Crystal record: CoCu2Ag3In6 (P2/m)

CoCu2Ag3In6 was modelled from CoAuIn2 (Cmmm; itself made from NiIn by substitution) by replacing 66.7% of the Co by Cu in an ordered pattern, then replacing Au by Ag.

How was it computed?
Structure relaxed by PBE in a DFT program. Relaxed separately: the machine-learned potential PET-OMat-S.

Computing times, on virtual CPUs of a shared Intel Xeon (Granite Rapids) server
Method | k-points | One run
PBE | 6×6×3 | 72 s on 4 CPUs
r2SCAN | 6×6×3 | 4 min on 1 CPU
PET-OMat-S | n/a | under 1 s on 1 CPU
One run is the wall time to compute the 12-atom cell from scratch, at fixed geometry with those k-points, plus any analysis of its bands, orbitals and charges, which differs between methods.

The density of states is a broadened average over interpolated bands, and can be 20% or more from the value at the Fermi level itself. The properties listed below are for a state with no moment on Co.

Where are the atoms?
Monoclinic, P2/m (No. 10), with a = 5.491 Å, b = 9.313 Å, c = 5.647 Å, β = 119.0°
Cu 1c (0, 0, 1/2), 1h (1/2, 1/2, 1/2)
Co 1d (1/2, 0, 0)
In 4o (0.662, 0.240, 0.314), 1a (0, 0, 0), 1b (0, 1/2, 0)
Ag 1g (1/2, 0, 1/2), 1f (0, 1/2, 1/2), 1e (1/2, 1/2, 0)

What is known of its stability?
At 0 K, PET-OMat-S finds a vibration that is very soft or unstable. In PBE it is unstable against its elements.

What does the calculation predict?
Property | PBE | PET-OMat-S
Formation energy (eV/atom) | 0.043 | 0.041
Volume per atom (Å³) | 21.04 | 20.99
Bulk modulus (GPa) | n/a | 69
Density of states within 0.4 eV of E_F (states/eV per atom) | 0.44 | n/a

It has no band gap in PBE.